Relaxed structures: Nb3Ge

In Nb3Ge, one Ge atom in 8 was replaced by Pt or Au. All runs used one cell of 32 atoms, in which the atoms and the lattice relaxed.

Pt substituting for Ge in Nb3Ge (Pm-3n), 1 in 8, relaxed in r2SCAN (VASP):
{"group": "Im-3", "cell": {"a": 10.293}, "sites": [["Ge", "6b", 0, 0, 0.5], ["Ge", "8c", 0.25, 0.25, 0.25], ["Nb", "24g", 0, 0.2468, 0.3733], ["Nb", "24g", 0, 0.2533, 0.1239], ["Pt", "2a", 0, 0, 0]]}

Pt substituting for Ge in Nb3Ge (Pm-3n), 1 in 8, relaxed in PBEsol (Quantum ESPRESSO):
{"group": "Im-3", "cell": {"a": 10.217}, "sites": [["Ge", "6b", 0, 0, 0.5], ["Ge", "8c", 0.25, 0.25, 0.25], ["Nb", "24g", 0, 0.2473, 0.3734], ["Nb", "24g", 0, 0.2524, 0.1243], ["Pt", "2a", 0, 0, 0]]}

Au substituting for Ge in Nb3Ge (Pm-3n), 1 in 8, relaxed in r2SCAN (VASP):
{"group": "Im-3", "cell": {"a": 10.309}, "sites": [["Au", "2a", 0, 0, 0], ["Ge", "6b", 0, 0, 0.5], ["Ge", "8c", 0.25, 0.25, 0.25], ["Nb", "24g", 0, 0.2472, 0.3733], ["Nb", "24g", 0, 0.2558, 0.1245]]}

Au substituting for Ge in Nb3Ge (Pm-3n), 1 in 8, relaxed in PBEsol (Quantum ESPRESSO):
{"group": "Im-3", "cell": {"a": 10.231}, "sites": [["Au", "2a", 0, 0, 0], ["Ge", "6b", 0, 0, 0.5], ["Ge", "8c", 0.25, 0.25, 0.25], ["Nb", "24g", 0, 0.2476, 0.3733], ["Nb", "24g", 0, 0.2548, 0.1251]]}
